Relaxed structures: Mg4RhAu

In Mg4RhAu, every Au atom was replaced by Pd or Pt. Each began in the structure of Mg4RhAu, and the atoms and the lattice relaxed within its symmetry.

Mg4RhAu (Cmmm), relaxed in PBEsol (VASP):
{"group": "Cmmm", "cell": {"a": 4.596, "b": 10.027, "c": 4.586}, "sites": [["Au", "2a", 0, 0, 0], ["Mg", "4i", 0, 0.3544, 0], ["Mg", "4j", 0, 0.1493, 0.5], ["Rh", "2c", 0, 0.5, 0.5]]}

Mg4RhAu (Cmmm), relaxed in vdW-DF3-opt2 (Quantum ESPRESSO):
{"group": "Cmmm", "cell": {"a": 4.628, "b": 9.981, "c": 4.616}, "sites": [["Au", "2a", 0, 0, 0], ["Mg", "4i", 0, 0.3538, 0], ["Mg", "4j", 0, 0.1502, 0.5], ["Rh", "2c", 0, 0.5, 0.5]]}

Mg4RhAu (Cmmm), relaxed in SCAN (VASP):
{"group": "Cmmm", "cell": {"a": 4.579, "b": 9.942, "c": 4.572}, "sites": [["Au", "2a", 0, 0, 0], ["Mg", "4i", 0, 0.356, 0], ["Mg", "4j", 0, 0.1467, 0.5], ["Rh", "2c", 0, 0.5, 0.5]]}

Mg4PdRh (Cmmm), relaxed in PBEsol (VASP):
{"group": "Cmmm", "cell": {"a": 4.433, "b": 10.582, "c": 4.427}, "sites": [["Mg", "4i", 0, 0.3581, 0], ["Mg", "4j", 0, 0.1439, 0.5], ["Pd", "2a", 0, 0, 0], ["Rh", "2c", 0, 0.5, 0.5]]}

Mg4PdRh (Cmmm), relaxed in vdW-DF3-opt2 (Quantum ESPRESSO):
{"group": "Cmmm", "cell": {"a": 4.456, "b": 10.552, "c": 4.45}, "sites": [["Mg", "4i", 0, 0.3576, 0], ["Mg", "4j", 0, 0.1445, 0.5], ["Pd", "2a", 0, 0, 0], ["Rh", "2c", 0, 0.5, 0.5]]}

Mg4PtRh (Cmmm), relaxed in PBEsol (VASP):
{"group": "Cmmm", "cell": {"a": 4.41, "b": 10.604, "c": 4.408}, "sites": [["Mg", "4i", 0, 0.3578, 0], ["Mg", "4j", 0, 0.1436, 0.5], ["Pt", "2a", 0, 0, 0], ["Rh", "2c", 0, 0.5, 0.5]]}

Mg4PtRh (Cmmm), relaxed in vdW-DF3-opt2 (Quantum ESPRESSO):
{"group": "Cmmm", "cell": {"a": 4.437, "b": 10.536, "c": 4.435}, "sites": [["Mg", "4i", 0, 0.357, 0], ["Mg", "4j", 0, 0.1445, 0.5], ["Pt", "2a", 0, 0, 0], ["Rh", "2c", 0, 0.5, 0.5]]}

Mg4PtRh (Cmmm), relaxed in SCAN (VASP):
{"group": "Cmmm", "cell": {"a": 4.396, "b": 10.554, "c": 4.395}, "sites": [["Mg", "4i", 0, 0.3596, 0], ["Mg", "4j", 0, 0.1412, 0.5], ["Pt", "2a", 0, 0, 0], ["Rh", "2c", 0, 0.5, 0.5]]}
